Relaxed structures: Ru4Rh3Ni

The amount of Fe in Ru4Rh3Ni was varied, by putting it in place of one Rh atom (next to 6 Rh and 6 Ru) in cells of 32 and 16 atoms. In each cell the atoms and the lattice relaxed.

Ru4Rh3Ni (P-6m2), relaxed in PBEsol (our DFT code):
{"group": "P-6m2", "cell": {"a": 2.682, "c": 16.831}, "sites": [["Ni", "1b", 0, 0, 0.5], ["Rh", "1a", 0, 0, 0], ["Rh", "2h", "1/3", "2/3", 0.3789], ["Ru", "2g", 0, 0, 0.2525], ["Ru", "2h", "1/3", "2/3", 0.1295]]}

Ru4Rh3Ni (P-6m2), relaxed in vdW-DF3-opt1 (Quantum ESPRESSO):
{"group": "P-6m2", "cell": {"a": 2.693, "c": 16.887}, "sites": [["Ni", "1b", 0, 0, 0.5], ["Rh", "1a", 0, 0, 0], ["Rh", "2h", "1/3", "2/3", 0.3792], ["Ru", "2g", 0, 0, 0.2525], ["Ru", "2h", "1/3", "2/3", 0.1297]]}

Ru4Rh3Ni (P-6m2), relaxed in HSE06 (our DFT code):
{"group": "P-6m2", "cell": {"a": 2.682, "c": 16.755}, "sites": [["Ni", "1b", 0, 0, 0.5], ["Rh", "1a", 0, 0, 0], ["Rh", "2h", "1/3", "2/3", 0.3784], ["Ru", "2g", 0, 0, 0.2523], ["Ru", "2h", "1/3", "2/3", 0.1301]]}

Fe substituting for Rh (next to 6 Rh and 6 Ru) in Ru4Rh3Ni (P-6m2), 8.33% Fe, spin-polarized, relaxed in PBEsol (our DFT code):
{"group": "P-6m2", "cell": {"a": 5.354, "c": 16.81}, "sites": [["Fe", "1a", 0, 0, 0], ["Ni", "1b", 0, 0, 0.5], ["Ni", "3k", 0.5002, 0.0005, 0.5], ["Rh", "2i", "2/3", "1/3", 0.3784], ["Rh", "3j", 0.5008, 0.0016, 0], ["Rh", "6n", 0.1667, 0.3333, 0.3785], ["Ru", "2g", 0, 0, 0.2512], ["Ru", "2i", "2/3", "1/3", 0.1286], ["Ru", "6n", 0.0005, 0.5002, 0.2515], ["Ru", "6n", 0.1654, 0.3308, 0.1275]]}

Fe substituting for Rh (next to 6 Rh and 6 Ru) in Ru4Rh3Ni (P-6m2), 16.7% Fe, relaxed in PBEsol (our DFT code):
16
Lattice="2.67 0 0 -1.335 2.3123 0 0 0 33.4295" pbc="T T T"
Fe 0 0 0
Ru 0 1.542 1.986
Ru 0 0 4.095
Rh 0 1.542 6.228
Ni 0 0 8.276
Rh 0 1.542 10.32
Ru 0 0 12.452
Ru 0 1.542 14.531
Rh 0 0 16.715
Ru 0 1.542 18.898
Ru 0 0 20.977
Rh 0 1.542 23.11
Ni 0 0 25.154
Rh 0 1.542 27.202
Ru 0 0 29.335
Ru 0 1.542 31.444

Fe substituting for Rh (next to 6 Rh and 6 Ru) in Ru4Rh3Ni (P-6m2), 16.7% Fe, relaxed in vdW-DF3-opt1 (Quantum ESPRESSO):
16
Lattice="2.6809 0 0 -1.3404 2.3217 0 0 0 33.5317" pbc="T T T"
Fe 0 0 0
Ru 0 1.548 1.986
Ru 0 0 4.102
Rh 0 1.548 6.246
Ni 0 0 8.297
Rh 0 1.548 10.345
Ru 0 0 12.488
Ru 0 1.548 14.572
Rh 0 0 16.766
Ru 0 1.548 18.96
Ru 0 0 21.044
Rh 0 1.548 23.187
Ni 0 0 25.234
Rh 0 1.548 27.286
Ru 0 0 29.43
Ru 0 1.548 31.545

Fe substituting for Rh (next to 6 Rh and 6 Ru) in Ru4Rh3Ni (P-6m2), 16.7% Fe, relaxed in HSE06 (our DFT code):
16
Lattice="2.6708 0 0 -1.3354 2.313 0 0 0 33.2175" pbc="T T T"
Fe 0 0 0
Ru 0 1.542 1.97
Ru 0 0 4.062
Rh 0 1.542 6.172
Ni 0 0 8.22
Rh 0 1.542 10.26
Ru 0 0 12.371
Ru 0 1.542 14.425
Rh 0 0 16.609
Ru 0 1.542 18.792
Ru 0 0 20.847
Rh 0 1.542 22.957
Ni 0 0 24.997
Rh 0 1.542 27.046
Ru 0 0 29.155
Ru 0 1.542 31.248
